Relaxed structures: InGa3PSb2As

A uniaxial stress strained InGa3PSb2As along [001]. Positive strain is tensile. Indices refer to the conventional cell of the ordered crystal (Pmm2). The atoms and the rest of the lattice relaxed, so that the only stress is the imposed one.

InGa3PSb2As (Pmm2), relaxed in r2SCAN+D3(BJ)-ATM (our DFT code):
{"group": "Pmm2", "cell": {"a": 4.205, "b": 8.363, "c": 5.944}, "sites": [["As", "1a", 0, 0, 0.742], ["Ga", "1c", 0.5, 0, 0.5122], ["Ga", "2g", 0, 0.2503, 0.9795], ["In", "1d", 0.5, 0.5, 0.5312], ["P", "1b", 0, 0.5, 0.7761], ["Sb", "2h", 0.5, 0.2428, 0.2397]]}

InGa3PSb2As (Pmm2), relaxed in MS1 (VASP):
{"group": "Pmm2", "cell": {"a": 4.226, "b": 8.425, "c": 5.999}, "sites": [["As", "1a", 0, 0, 0.7429], ["Ga", "1c", 0.5, 0, 0.5108], ["Ga", "2g", 0, 0.2514, 0.981], ["In", "1d", 0.5, 0.5, 0.5284], ["P", "1b", 0, 0.5, 0.7752], ["Sb", "2h", 0.5, 0.2429, 0.2403]]}

InGa3PSb2As (Pmm2), -1% uniaxial strain along [001], relaxed in HSE06 (our DFT code):
{"group": "Pmm2", "cell": {"a": 4.238, "b": 8.431, "c": 5.914}, "sites": [["As", "1a", 0, 0, 0.7424], ["Ga", "1c", 0.5, 0, 0.5121], ["Ga", "2g", 0, 0.2508, 0.9798], ["In", "1d", 0.5, 0.5, 0.531], ["P", "1b", 0, 0.5, 0.7748], ["Sb", "2h", 0.5, 0.2432, 0.2401]]}

InGa3PSb2As (Pmm2), -1% uniaxial strain along [001], relaxed in PBEsol (VASP):
{"group": "Pmm2", "cell": {"a": 4.229, "b": 8.392, "c": 5.889}, "sites": [["As", "1a", 0, 0, 0.7422], ["Ga", "1c", 0.5, 0, 0.5136], ["Ga", "2g", 0, 0.2509, 0.9792], ["In", "1d", 0.5, 0.5, 0.532], ["P", "1b", 0, 0.5, 0.7751], ["Sb", "2h", 0.5, 0.2429, 0.2394]]}

InGa3PSb2As (Pmm2), -1% uniaxial strain along [001], relaxed in r2SCAN (our DFT code):
{"group": "Pmm2", "cell": {"a": 4.235, "b": 8.426, "c": 5.908}, "sites": [["As", "1a", 0, 0, 0.742], ["Ga", "1c", 0.5, 0, 0.5121], ["Ga", "2g", 0, 0.2505, 0.9796], ["In", "1d", 0.5, 0.5, 0.5313], ["P", "1b", 0, 0.5, 0.776], ["Sb", "2h", 0.5, 0.2428, 0.2397]]}

InGa3PSb2As (Pmm2), -1% uniaxial strain along [001], relaxed in LDA (our DFT code):
{"group": "Pmm2", "cell": {"a": 4.186, "b": 8.309, "c": 5.83}, "sites": [["As", "1a", 0, 0, 0.7421], ["Ga", "1c", 0.5, 0, 0.5137], ["Ga", "2g", 0, 0.2505, 0.9792], ["In", "1d", 0.5, 0.5, 0.5315], ["P", "1b", 0, 0.5, 0.7754], ["Sb", "2h", 0.5, 0.2427, 0.2394]]}

InGa3PSb2As (Pmm2), -1% uniaxial strain along [001], relaxed in r2SCAN+D3(BJ)-ATM (our DFT code):
{"group": "Pmm2", "cell": {"a": 4.218, "b": 8.391, "c": 5.885}, "sites": [["As", "1a", 0, 0, 0.742], ["Ga", "1c", 0.5, 0, 0.5124], ["Ga", "2g", 0, 0.2504, 0.9794], ["In", "1d", 0.5, 0.5, 0.5313], ["P", "1b", 0, 0.5, 0.7762], ["Sb", "2h", 0.5, 0.2427, 0.2396]]}

InGa3PSb2As (Pmm2), -1% uniaxial strain along [001], relaxed in MS1 (VASP):
{"group": "Pmm2", "cell": {"a": 4.248, "b": 8.43, "c": 5.93}, "sites": [["As", "1a", 0, 0, 0.7445], ["Ga", "1c", 0.5, 0, 0.5155], ["Ga", "2g", 0, 0.2528, 0.9824], ["In", "1d", 0.5, 0.5, 0.5248], ["P", "1b", 0, 0.5, 0.7718], ["Sb", "2h", 0.5, 0.2416, 0.2393]]}

InGa3PSb2As (Pmm2), -2% uniaxial strain along [001], relaxed in HSE06 (our DFT code):
{"group": "Pmm2", "cell": {"a": 4.252, "b": 8.459, "c": 5.855}, "sites": [["As", "1a", 0, 0, 0.7425], ["Ga", "1c", 0.5, 0, 0.5123], ["Ga", "2g", 0, 0.2508, 0.9796], ["In", "1d", 0.5, 0.5, 0.5312], ["P", "1b", 0, 0.5, 0.7748], ["Sb", "2h", 0.5, 0.2432, 0.24]]}

InGa3PSb2As (Pmm2), -2% uniaxial strain along [001], relaxed in PBEsol (VASP):
{"group": "Pmm2", "cell": {"a": 4.242, "b": 8.422, "c": 5.83}, "sites": [["As", "1a", 0, 0, 0.7422], ["Ga", "1c", 0.5, 0, 0.5136], ["Ga", "2g", 0, 0.2509, 0.9789], ["In", "1d", 0.5, 0.5, 0.5322], ["P", "1b", 0, 0.5, 0.7754], ["Sb", "2h", 0.5, 0.2429, 0.2394]]}

InGa3PSb2As (Pmm2), -2% uniaxial strain along [001], relaxed in r2SCAN (our DFT code):
{"group": "Pmm2", "cell": {"a": 4.249, "b": 8.455, "c": 5.848}, "sites": [["As", "1a", 0, 0, 0.7421], ["Ga", "1c", 0.5, 0, 0.5123], ["Ga", "2g", 0, 0.2505, 0.9794], ["In", "1d", 0.5, 0.5, 0.5314], ["P", "1b", 0, 0.5, 0.7761], ["Sb", "2h", 0.5, 0.2427, 0.2396]]}

InGa3PSb2As (Pmm2), -2% uniaxial strain along [001], relaxed in LDA (our DFT code):
{"group": "Pmm2", "cell": {"a": 4.199, "b": 8.341, "c": 5.771}, "sites": [["As", "1a", 0, 0, 0.7423], ["Ga", "1c", 0.5, 0, 0.5139], ["Ga", "2g", 0, 0.2506, 0.979], ["In", "1d", 0.5, 0.5, 0.5315], ["P", "1b", 0, 0.5, 0.7755], ["Sb", "2h", 0.5, 0.2426, 0.2394]]}

InGa3PSb2As (Pmm2), -2% uniaxial strain along [001], relaxed in r2SCAN+D3(BJ)-ATM (our DFT code):
{"group": "Pmm2", "cell": {"a": 4.232, "b": 8.42, "c": 5.825}, "sites": [["As", "1a", 0, 0, 0.7421], ["Ga", "1c", 0.5, 0, 0.5127], ["Ga", "2g", 0, 0.2504, 0.9792], ["In", "1d", 0.5, 0.5, 0.5314], ["P", "1b", 0, 0.5, 0.7763], ["Sb", "2h", 0.5, 0.2426, 0.2396]]}

InGa3PSb2As (Pmm2), -2% uniaxial strain along [001], relaxed in MS1 (VASP):
{"group": "Pmm2", "cell": {"a": 4.241, "b": 8.488, "c": 5.87}, "sites": [["As", "1a", 0, 0, 0.7422], ["Ga", "1c", 0.5, 0, 0.5086], ["Ga", "2g", 0, 0.2499, 0.9767], ["In", "1d", 0.5, 0.5, 0.5334], ["P", "1b", 0, 0.5, 0.7791], ["Sb", "2h", 0.5, 0.2441, 0.2417]]}

InGa3PSb2As (Pmm2), -3% uniaxial strain along [001], relaxed in HSE06 (our DFT code):
{"group": "Pmm2", "cell": {"a": 4.266, "b": 8.488, "c": 5.795}, "sites": [["As", "1a", 0, 0, 0.7425], ["Ga", "1c", 0.5, 0, 0.5125], ["Ga", "2g", 0, 0.2509, 0.9795], ["In", "1d", 0.5, 0.5, 0.5313], ["P", "1b", 0, 0.5, 0.7749], ["Sb", "2h", 0.5, 0.2431, 0.2399]]}

InGa3PSb2As (Pmm2), -3% uniaxial strain along [001], relaxed in PBEsol (VASP):
{"group": "Pmm2", "cell": {"a": 4.252, "b": 8.466, "c": 5.771}, "sites": [["As", "1a", 0, 0, 0.7427], ["Ga", "1c", 0.5, 0, 0.5133], ["Ga", "2g", 0, 0.2511, 0.9785], ["In", "1d", 0.5, 0.5, 0.5319], ["P", "1b", 0, 0.5, 0.7758], ["Sb", "2h", 0.5, 0.2428, 0.2397]]}

InGa3PSb2As (Pmm2), -3% uniaxial strain along [001], relaxed in r2SCAN (our DFT code):
{"group": "Pmm2", "cell": {"a": 4.263, "b": 8.485, "c": 5.789}, "sites": [["As", "1a", 0, 0, 0.7422], ["Ga", "1c", 0.5, 0, 0.5125], ["Ga", "2g", 0, 0.2506, 0.9792], ["In", "1d", 0.5, 0.5, 0.5315], ["P", "1b", 0, 0.5, 0.7762], ["Sb", "2h", 0.5, 0.2426, 0.2395]]}

InGa3PSb2As (Pmm2), -3% uniaxial strain along [001], relaxed in LDA (our DFT code):
{"group": "Pmm2", "cell": {"a": 4.209, "b": 8.382, "c": 5.712}, "sites": [["As", "1a", 0, 0, 0.7428], ["Ga", "1c", 0.5, 0, 0.5138], ["Ga", "2g", 0, 0.2508, 0.9786], ["In", "1d", 0.5, 0.5, 0.5311], ["P", "1b", 0, 0.5, 0.7759], ["Sb", "2h", 0.5, 0.2425, 0.2396]]}

InGa3PSb2As (Pmm2), -3% uniaxial strain along [001], relaxed in r2SCAN+D3(BJ)-ATM (our DFT code):
{"group": "Pmm2", "cell": {"a": 4.246, "b": 8.45, "c": 5.766}, "sites": [["As", "1a", 0, 0, 0.7422], ["Ga", "1c", 0.5, 0, 0.5129], ["Ga", "2g", 0, 0.2505, 0.9791], ["In", "1d", 0.5, 0.5, 0.5315], ["P", "1b", 0, 0.5, 0.7764], ["Sb", "2h", 0.5, 0.2426, 0.2395]]}

InGa3PSb2As (Pmm2), -3% uniaxial strain along [001], relaxed in MS1 (VASP):
{"group": "Pmm2", "cell": {"a": 4.256, "b": 8.519, "c": 5.81}, "sites": [["As", "1a", 0, 0, 0.7421], ["Ga", "1c", 0.5, 0, 0.5085], ["Ga", "2g", 0, 0.25, 0.977], ["In", "1d", 0.5, 0.5, 0.5334], ["P", "1b", 0, 0.5, 0.7791], ["Sb", "2h", 0.5, 0.244, 0.2415]]}

InGa3PSb2As (Pmm2), -3% uniaxial strain along [001], other dimensions held, relaxed in HSE06 (our DFT code):
{"group": "Pmm2", "cell": {"a": 4.225, "b": 8.405, "c": 5.795}, "sites": [["As", "1a", 0, 0, 0.7424], ["Ga", "1c", 0.5, 0, 0.5129], ["Ga", "2g", 0, 0.2506, 0.9792], ["In", "1d", 0.5, 0.5, 0.5313], ["P", "1b", 0, 0.5, 0.7752], ["Sb", "2h", 0.5, 0.243, 0.2398]]}

InGa3PSb2As (Pmm2), -3% uniaxial strain along [001], other dimensions held, relaxed in PBEsol (VASP):
{"group": "Pmm2", "cell": {"a": 4.215, "b": 8.364, "c": 5.771}, "sites": [["As", "1a", 0, 0, 0.7423], ["Ga", "1c", 0.5, 0, 0.5139], ["Ga", "2g", 0, 0.2508, 0.9786], ["In", "1d", 0.5, 0.5, 0.5323], ["P", "1b", 0, 0.5, 0.7759], ["Sb", "2h", 0.5, 0.2428, 0.2392]]}

InGa3PSb2As (Pmm2), -3% uniaxial strain along [001], other dimensions held, relaxed in r2SCAN (our DFT code):
{"group": "Pmm2", "cell": {"a": 4.222, "b": 8.399, "c": 5.789}, "sites": [["As", "1a", 0, 0, 0.742], ["Ga", "1c", 0.5, 0, 0.513], ["Ga", "2g", 0, 0.2503, 0.979], ["In", "1d", 0.5, 0.5, 0.5315], ["P", "1b", 0, 0.5, 0.7765], ["Sb", "2h", 0.5, 0.2426, 0.2394]]}

InGa3PSb2As (Pmm2), -3% uniaxial strain along [001], other dimensions held, relaxed in LDA (our DFT code):
{"group": "Pmm2", "cell": {"a": 4.173, "b": 8.282, "c": 5.712}, "sites": [["As", "1a", 0, 0, 0.7424], ["Ga", "1c", 0.5, 0, 0.5143], ["Ga", "2g", 0, 0.2504, 0.9787], ["In", "1d", 0.5, 0.5, 0.5316], ["P", "1b", 0, 0.5, 0.776], ["Sb", "2h", 0.5, 0.2425, 0.2392]]}

InGa3PSb2As (Pmm2), -3% uniaxial strain along [001], other dimensions held, relaxed in r2SCAN+D3(BJ)-ATM (our DFT code):
{"group": "Pmm2", "cell": {"a": 4.205, "b": 8.364, "c": 5.766}, "sites": [["As", "1a", 0, 0, 0.742], ["Ga", "1c", 0.5, 0, 0.5134], ["Ga", "2g", 0, 0.2502, 0.9788], ["In", "1d", 0.5, 0.5, 0.5316], ["P", "1b", 0, 0.5, 0.7767], ["Sb", "2h", 0.5, 0.2425, 0.2394]]}

InGa3PSb2As (Pmm2), -3% uniaxial strain along [001], other dimensions held, relaxed in MS1 (VASP):
{"group": "Pmm2", "cell": {"a": 4.223, "b": 8.429, "c": 5.81}, "sites": [["As", "1a", 0, 0, 0.7418], ["Ga", "1c", 0.5, 0, 0.5086], ["Ga", "2g", 0, 0.2499, 0.977], ["In", "1d", 0.5, 0.5, 0.5338], ["P", "1b", 0, 0.5, 0.7794], ["Sb", "2h", 0.5, 0.2441, 0.2412]]}
